Orthorhombic GdPtTl from first principles

The starting structure is that of LuPtAl (Pnma), with Lu replaced by Gd, and Al replaced by Tl.

Method
VASP relaxed the atoms and the lattice in PBE+U, with PBE PAW potentials (Gd, Pt, Tl_d), a 520 eV cutoff, Gaussian smearing of 0.1 eV, U = 6 eV on Gd f and 4×6×3 k-points along the computed cell's own vectors. The spins are collinear and spin–orbit coupling is left out, so no moment has an orbital part. An atom's moment is the part within a sphere round it, so the atoms' moments needn't add up to the cell's. In a test, a search of spin orders like the one below ended with antiparallel spins for three in four known antiferromagnets, and with parallel ones for seven in eight ferromagnets.

Computing times, on virtual CPUs of a shared server
Method | k-points | Work | Runs | Total CPU time
PBE+U (VASP) | 4×6×3 | 1 cell of 12 atoms, relaxed | 9 | 49 h
A total includes any relaxation, mostly from another method's geometry, and further runs for band edges, spin states, other properties or references, whose cells and meshes can differ.

The PBE+U formation energy is against the pure elements, each relaxed by the same method, and has no fitted corrections. In a test on known compounds, such values lay typically 0.05 eV per atom from measured enthalpies, and over 0.18 in one case of ten. It doesn't show whether the crystal is stable against other compounds.

Results
Property | Method and value
Net spin moment of the 12-atom cell | PBE+U gives 29.10 μB
Formation energy | PBE+U gives −0.714 eV/atom
Volume | PBE+U gives 23.47 Å³ per atom

In PBE+U the state given has parallel spins, and no gap or one of under 0.1 eV. Its spins started with sizes of 7 μB on Gd. The crystal was first relaxed from a start with parallel spins, and two other patterns of signs were then tried at that geometry. The first state is the one given. The nearest other had antiparallel spins that cancel, and lay 2 meV per atom of Gd above it. So small a difference leaves the true order open. The relaxation kept the symmetry of the atoms and their starting spins. Any distortions of under 0.02 Å were then averaged out.

Structure
The crystal is orthorhombic, Pnma (No. 62), with a = 7.234 Å, b = 4.491 Å, c = 8.667 Å. These and the sites are of the conventional cell, and the computed one has 12 atoms.

Element | Site | Position | Spin moment in PBE+U (μB)
Gd | 4c | 0.0329, 1/4, 0.3194 | 6.94
Pt | 4c | 0.2335, 1/4, 0.6176 | −0.03
Tl | 4c | 0.1488, 1/4, 0.9364 | 0.00